Ge2Sn4SiC (Amm2)

This crystal was built from Ge2Si5C (Amm2; itself made from Si by substitution) by replacing 80% of the Si by Sn in an ordered pattern.

The geometry is from r2SCAN (500 eV cutoff) under symmetry constraints. Values from the hybrid HSE06 and PBEsol follow a separate relaxation.

Computing times, on virtual CPUs of a shared AMD EPYC server
Method | k-points | One run
r2SCAN | 10×6×6 | 1.8 min on 1 CPU
PBEsol | 10×6×6 | 83 s on 1 CPU
r2SCAN+SOC | 10×6×6 | 2.1 min on 2 CPUs
HSE06 | 8×5×5 | 61 s on 6 CPUs
One run is the wall time to compute the 8-atom cell from scratch, at fixed geometry with those k-points, plus any analysis of its bands, orbitals and charges, which differs between methods.

The formation energy's elemental references include diamond-cubic C. HSE06 tends to make a metal's bands too wide and its moments too large, so a GGA is often nearer to measurement. The density of states is a broadened average over interpolated bands, and can be 20% or more from the value at the Fermi level itself.

data_Ge2Sn4SiC
_symmetry_space_group_name_H-M 'Amm2'
_symmetry_Int_Tables_number 38
_cell_length_a 4.124
_cell_length_b 8.252
_cell_length_c 11.799
_cell_angle_alpha 90
_cell_angle_beta 90
_cell_angle_gamma 90
loop_
_atom_site_label
_atom_site_fract_x
_atom_site_fract_y
_atom_site_fract_z
C1 0 0 0.7603
Sn1 0.5 0 0.6551
Sn2 0.5 0.2608 0.4953
Si1 0.5 0 0.1263
Sn3 0 0 0.2516
Ge1 0 0.2915 0.3581

Formation energy (eV/atom): r2SCAN gives 0.415, HSE06 gives 0.447, PBEsol gives 0.400
Volume per atom (Å³): r2SCAN gives 25.10, HSE06 gives 24.92, PBEsol gives 24.80
Bulk modulus (GPa): HSE06 gives 64, PBEsol gives 60
Density of states within 0.4 eV of E_F (states/eV per atom): r2SCAN gives 0.19, HSE06 gives 0.13, PBEsol gives 0.24
Shear modulus (GPa): HSE06 gives 38, PBEsol gives 26

It has no band gap in r2SCAN. It has none in HSE06 either. The tight-binding model GFN1-xTB has no result, as its cell changes shape by over a third as it relaxes.

At 0 K, r2SCAN finds no imaginary vibration at the zone centre. In r2SCAN it is unstable against its elements.